Relaxed structures: NbO

The amount of Rh in NbO was varied, by putting it in place of one Nb atom in cells of 24 and 12 atoms. In each cell the atoms and the lattice relaxed.

Rh substituting for Nb in NbO (Pm-3m), 8.33% Rh, spin-polarized, relaxed in r2SCAN:
{"group": "I4/mmm", "cell": {"a": 8.473, "c": 8.344}, "sites": [["Nb", "2a", 0, 0, 0], ["Nb", "4c", 0, 0.5, 0], ["Nb", "16n", 0, 0.2539, 0.2524], ["O", "8f", 0.25, 0.25, 0.25], ["O", "8i", 0, 0.2493, 0], ["O", "8j", 0, 0.2572, 0.5], ["Rh", "2b", 0, 0, 0.5]]}

Rh substituting for Nb in NbO (Pm-3m), 8.33% Rh, spin-polarized, relaxed in PBEsol:
{"group": "I4/mmm", "cell": {"a": 8.412, "c": 8.3}, "sites": [["Nb", "2a", 0, 0, 0], ["Nb", "4c", 0, 0.5, 0], ["Nb", "16n", 0, 0.2525, 0.2524], ["O", "8f", 0.25, 0.25, 0.25], ["O", "8i", 0, 0.2494, 0], ["O", "8j", 0, 0.2564, 0.5], ["Rh", "2b", 0, 0, 0.5]]}

Rh substituting for Nb in NbO (Pm-3m), 8.33% Rh, spin-polarized, relaxed in HSE06:
{"group": "I4/mmm", "cell": {"a": 8.44, "c": 8.294}, "sites": [["Nb", "2a", 0, 0, 0], ["Nb", "4c", 0, 0.5, 0], ["Nb", "16n", 0, 0.2545, 0.2524], ["O", "8f", 0.25, 0.25, 0.25], ["O", "8i", 0, 0.2493, 0], ["O", "8j", 0, 0.2579, 0.5], ["Rh", "2b", 0, 0, 0.5]]}

Rh substituting for Nb in NbO (Pm-3m), 16.7% Rh, relaxed in r2SCAN:
{"group": "I4mm", "cell": {"a": 6.08, "c": 8.248}, "sites": [["Nb", "2a", 0, 0, 0.9958], ["Nb", "8c", 0.2493, 0.2493, 0.2599], ["O", "4b", 0, 0.5, 0.2547], ["O", "8c", 0.2374, 0.2374, 0.0159], ["Rh", "2a", 0, 0, 0.4372]]}

Rh substituting for Nb in NbO (Pm-3m), 16.7% Rh, relaxed in PBEsol:
{"group": "I4mm", "cell": {"a": 6.032, "c": 8.201}, "sites": [["Nb", "2a", 0, 0, 0.9991], ["Nb", "8c", 0.249, 0.249, 0.2587], ["O", "4b", 0, 0.5, 0.2558], ["O", "8c", 0.2386, 0.2386, 0.0143], ["Rh", "2a", 0, 0, 0.443]]}

Rh substituting for Nb in NbO (Pm-3m), 16.7% Rh, relaxed in HSE06:
{"group": "I4mm", "cell": {"a": 6.054, "c": 8.203}, "sites": [["Nb", "2a", 0, 0, 0.9954], ["Nb", "8c", 0.2485, 0.2485, 0.2603], ["O", "4b", 0, 0.5, 0.2543], ["O", "8c", 0.2368, 0.2368, 0.0154], ["Rh", "2a", 0, 0, 0.4386]]}
